Relaxed structures: Ge5SiN8

Biaxial strain was applied to Ge5SiN8 in the (111) plane. Positive strain is tensile. The atoms and the rest of the lattice relaxed, so that the only stress is the imposed one.

Ge5SiN8 (F-43m), relaxed in r2SCAN:
{"group": "F-43m", "cell": {"a": 8.136}, "sites": [["Ge", "4d", 0.25, 0.25, 0.75], ["Ge", "16e", 0.1249, 0.1249, 0.1249], ["N", "16e", 0.1169, 0.1169, 0.8831], ["N", "16e", 0.1286, 0.1286, 0.3714], ["Si", "4b", 0, 0, 0.5]]}

Ge5SiN8 (F-43m), -1.5% biaxial strain in the (111) plane, relaxed in r2SCAN:
{"group": "R3m", "cell": {"a": 5.667, "c": 14.157}, "sites": [["Ge", "3a", 0, 0, 0.1249], ["Ge", "3a", 0, 0, 0.7508], ["Ge", "9b", 0.1667, 0.3335, 0.9584], ["N", "3a", 0, 0, 0.3716], ["N", "3a", 0, 0, 0.883], ["N", "9b", 0.0094, 0.5047, 0.8759], ["N", "9b", 0.1771, 0.3541, 0.7057], ["Si", "3a", 0, 0, 0.4997]]}

Ge5SiN8 (F-43m), -1.5% biaxial strain in the (111) plane, relaxed in PBEsol:
{"group": "R3m", "cell": {"a": 5.677, "c": 14.189}, "sites": [["Ge", "3a", 0, 0, 0.1249], ["Ge", "3a", 0, 0, 0.7509], ["Ge", "9b", 0.1668, 0.3336, 0.9584], ["N", "3a", 0, 0, 0.3717], ["N", "3a", 0, 0, 0.8831], ["N", "9b", 0.0094, 0.5047, 0.8759], ["N", "9b", 0.1771, 0.3542, 0.7057], ["Si", "3a", 0, 0, 0.4996]]}

Ge5SiN8 (F-43m), -0.75% biaxial strain in the (111) plane, relaxed in r2SCAN:
{"group": "R3m", "cell": {"a": 5.71, "c": 14.124}, "sites": [["Ge", "3a", 0, 0, 0.2496], ["Ge", "3a", 0, 0, 0.8751], ["Ge", "9b", 0, 0.5, 0.375], ["N", "3a", 0, 0, 0.1169], ["N", "3a", 0, 0, 0.6285], ["N", "9b", 0.0211, 0.5106, 0.6277], ["N", "9b", 0.1714, 0.3428, 0.4573], ["Si", "3a", 0, 0, 0.5002]]}

Ge5SiN8 (F-43m), -0.75% biaxial strain in the (111) plane, relaxed in PBEsol:
{"group": "R3m", "cell": {"a": 5.721, "c": 14.153}, "sites": [["Ge", "3a", 0, 0, 0.1249], ["Ge", "3a", 0, 0, 0.7504], ["Ge", "9b", 0.1667, 0.3334, 0.9584], ["N", "3a", 0, 0, 0.3716], ["N", "3a", 0, 0, 0.8831], ["N", "9b", 0.0094, 0.5047, 0.876], ["N", "9b", 0.1773, 0.3546, 0.7057], ["Si", "3a", 0, 0, 0.4998]]}

Ge5SiN8 (F-43m), +0.75% biaxial strain in the (111) plane, relaxed in r2SCAN:
{"group": "R3m", "cell": {"a": 5.796, "c": 14.061}, "sites": [["Ge", "3a", 0, 0, 0.125], ["Ge", "3a", 0, 0, 0.7496], ["Ge", "9b", 0.0003, 0.5001, 0.625], ["N", "3a", 0, 0, 0.3713], ["N", "3a", 0, 0, 0.8831], ["N", "9b", 0.0097, 0.5048, 0.8763], ["N", "9b", 0.1776, 0.3552, 0.7056], ["Si", "3a", 0, 0, 0.5001]]}

Ge5SiN8 (F-43m), +0.75% biaxial strain in the (111) plane, relaxed in PBEsol:
{"group": "R3m", "cell": {"a": 5.807, "c": 14.085}, "sites": [["Ge", "3a", 0, 0, 0.2504], ["Ge", "3a", 0, 0, 0.875], ["Ge", "9b", 0.1667, 0.3335, 0.7083], ["N", "3a", 0, 0, 0.1169], ["N", "3a", 0, 0, 0.6286], ["N", "9b", 0.0219, 0.511, 0.6277], ["N", "9b", 0.1714, 0.3428, 0.457], ["Si", "3a", 0, 0, 0.4998]]}

Ge5SiN8 (F-43m), +1.5% biaxial strain in the (111) plane, relaxed in r2SCAN:
{"group": "R3m", "cell": {"a": 5.839, "c": 14.031}, "sites": [["Ge", "3a", 0, 0, 0.125], ["Ge", "3a", 0, 0, 0.7493], ["Ge", "9b", 0.0004, 0.5002, 0.625], ["N", "3a", 0, 0, 0.3713], ["N", "3a", 0, 0, 0.8831], ["N", "9b", 0.0098, 0.5049, 0.8765], ["N", "9b", 0.1778, 0.3556, 0.7056], ["Si", "3a", 0, 0, 0.5003]]}

Ge5SiN8 (F-43m), +1.5% biaxial strain in the (111) plane, relaxed in PBEsol:
{"group": "R3m", "cell": {"a": 5.85, "c": 14.053}, "sites": [["Ge", "3a", 0, 0, 0.1251], ["Ge", "3a", 0, 0, 0.7492], ["Ge", "9b", 0.0003, 0.5001, 0.625], ["N", "3a", 0, 0, 0.3713], ["N", "3a", 0, 0, 0.8831], ["N", "9b", 0.0096, 0.5048, 0.8765], ["N", "9b", 0.1778, 0.3556, 0.7055], ["Si", "3a", 0, 0, 0.5003]]}

Ge5SiN8 (F-43m), +1.5% biaxial strain in the (111) plane, other dimensions held, relaxed in r2SCAN:
{"group": "R3m", "cell": {"a": 5.839, "c": 14.092}, "sites": [["Ge", "3a", 0, 0, 0.125], ["Ge", "3a", 0, 0, 0.7495], ["Ge", "9b", 0.0004, 0.5002, 0.625], ["N", "3a", 0, 0, 0.3713], ["N", "3a", 0, 0, 0.8831], ["N", "9b", 0.01, 0.505, 0.8764], ["N", "9b", 0.1778, 0.3556, 0.7055], ["Si", "3a", 0, 0, 0.5002]]}

Ge5SiN8 (F-43m), +1.5% biaxial strain in the (111) plane, other dimensions held, relaxed in PBEsol:
{"group": "R3m", "cell": {"a": 5.85, "c": 14.119}, "sites": [["Ge", "3a", 0, 0, 0.125], ["Ge", "3a", 0, 0, 0.7494], ["Ge", "9b", 0.0003, 0.5001, 0.625], ["N", "3a", 0, 0, 0.3713], ["N", "3a", 0, 0, 0.8832], ["N", "9b", 0.0097, 0.5049, 0.8764], ["N", "9b", 0.1778, 0.3557, 0.7055], ["Si", "3a", 0, 0, 0.5002]]}
